Relaxed structures: ZrCu4Al

In ZrCu4Al, one Al atom in 4 was replaced by Si or Sn. All runs used one cell of 24 atoms, in which the atoms and the lattice relaxed.

ZrCu4Al (F-43m), relaxed in PBEsol:
{"group": "F-43m", "cell": {"a": 6.882}, "sites": [["Al", "4c", 0.25, 0.25, 0.25], ["Cu", "16e", 0.1248, 0.1248, 0.6248], ["Zr", "4a", 0, 0, 0]]}

ZrCu4Al (F-43m), relaxed in r2SCAN+SOC:
{"group": "F-43m", "cell": {"a": 6.914}, "sites": [["Al", "4c", 0.25, 0.25, 0.25], ["Cu", "16e", 0.1248, 0.1248, 0.6248], ["Zr", "4a", 0, 0, 0]]}

ZrCu4Al (F-43m), relaxed in HSE06:
{"group": "F-43m", "cell": {"a": 6.966}, "sites": [["Al", "4c", 0.25, 0.25, 0.25], ["Cu", "16e", 0.1249, 0.1249, 0.6249], ["Zr", "4a", 0, 0, 0]]}

ZrCu4Al (F-43m), relaxed in HSE12s:
{"group": "F-43m", "cell": {"a": 6.983}, "sites": [["Al", "4c", 0.25, 0.25, 0.25], ["Cu", "16e", 0.1249, 0.1249, 0.6249], ["Zr", "4a", 0, 0, 0]]}

Si substituting for Al in ZrCu4Al (F-43m), 1 in 4, relaxed in r2SCAN:
{"group": "P-43m", "cell": {"a": 6.908}, "sites": [["Al", "3c", 0, 0.5, 0.5], ["Cu", "4e", 0.3754, 0.3754, 0.3754], ["Cu", "12i", 0.1271, 0.1271, 0.3781], ["Si", "1a", 0, 0, 0], ["Zr", "4e", 0.244, 0.244, 0.756]]}

Si substituting for Al in ZrCu4Al (F-43m), 1 in 4, relaxed in PBEsol:
{"group": "P-43m", "cell": {"a": 6.876}, "sites": [["Al", "3c", 0, 0.5, 0.5], ["Cu", "4e", 0.3753, 0.3753, 0.3753], ["Cu", "12i", 0.1269, 0.1269, 0.3779], ["Si", "1a", 0, 0, 0], ["Zr", "4e", 0.2439, 0.2439, 0.7561]]}

Si substituting for Al in ZrCu4Al (F-43m), 1 in 4, relaxed in r2SCAN+SOC:
{"group": "P-43m", "cell": {"a": 6.907}, "sites": [["Al", "3c", 0, 0.5, 0.5], ["Cu", "4e", 0.3754, 0.3754, 0.3754], ["Cu", "12i", 0.1271, 0.1271, 0.3781], ["Si", "1a", 0, 0, 0], ["Zr", "4e", 0.2439, 0.2439, 0.7561]]}

Si substituting for Al in ZrCu4Al (F-43m), 1 in 4, relaxed in HSE06:
{"group": "P-43m", "cell": {"a": 6.96}, "sites": [["Al", "3c", 0, 0.5, 0.5], ["Cu", "4e", 0.3756, 0.3756, 0.3756], ["Cu", "12i", 0.1272, 0.1272, 0.3787], ["Si", "1a", 0, 0, 0], ["Zr", "4e", 0.2423, 0.2423, 0.7577]]}

Si substituting for Al in ZrCu4Al (F-43m), 1 in 4, relaxed in HSE12s:
{"group": "P-43m", "cell": {"a": 6.977}, "sites": [["Al", "3c", 0, 0.5, 0.5], ["Cu", "4e", 0.3757, 0.3757, 0.3757], ["Cu", "12i", 0.1274, 0.1274, 0.3791], ["Si", "1a", 0, 0, 0], ["Zr", "4e", 0.2416, 0.2416, 0.7584]]}

Sn substituting for Al in ZrCu4Al (F-43m), 1 in 4, relaxed in r2SCAN:
{"group": "P-43m", "cell": {"a": 6.954}, "sites": [["Al", "3c", 0, 0.5, 0.5], ["Cu", "4e", 0.3753, 0.3753, 0.3753], ["Cu", "12i", 0.1275, 0.1275, 0.3795], ["Sn", "1a", 0, 0, 0], ["Zr", "4e", 0.2545, 0.2545, 0.7455]]}

Sn substituting for Al in ZrCu4Al (F-43m), 1 in 4, relaxed in PBEsol:
{"group": "P-43m", "cell": {"a": 6.92}, "sites": [["Al", "3c", 0, 0.5, 0.5], ["Cu", "4e", 0.3753, 0.3753, 0.3753], ["Cu", "12i", 0.1274, 0.1274, 0.3794], ["Sn", "1a", 0, 0, 0], ["Zr", "4e", 0.2541, 0.2541, 0.7459]]}

Sn substituting for Al in ZrCu4Al (F-43m), 1 in 4, relaxed in r2SCAN+SOC:
{"group": "P-43m", "cell": {"a": 6.953}, "sites": [["Al", "3c", 0, 0.5, 0.5], ["Cu", "4e", 0.3753, 0.3753, 0.3753], ["Cu", "12i", 0.1275, 0.1275, 0.3795], ["Sn", "1a", 0, 0, 0], ["Zr", "4e", 0.2546, 0.2546, 0.7454]]}

Sn substituting for Al in ZrCu4Al (F-43m), 1 in 4, relaxed in HSE06:
{"group": "P-43m", "cell": {"a": 7.006}, "sites": [["Al", "3c", 0, 0.5, 0.5], ["Cu", "4e", 0.3754, 0.3754, 0.3754], ["Cu", "12i", 0.127, 0.127, 0.3792], ["Sn", "1a", 0, 0, 0], ["Zr", "4e", 0.2562, 0.2562, 0.7438]]}

Sn substituting for Al in ZrCu4Al (F-43m), 1 in 4, relaxed in HSE12s:
{"group": "P-43m", "cell": {"a": 7.023}, "sites": [["Al", "3c", 0, 0.5, 0.5], ["Cu", "4e", 0.3753, 0.3753, 0.3753], ["Cu", "12i", 0.1269, 0.1269, 0.3791], ["Sn", "1a", 0, 0, 0], ["Zr", "4e", 0.2562, 0.2562, 0.7438]]}
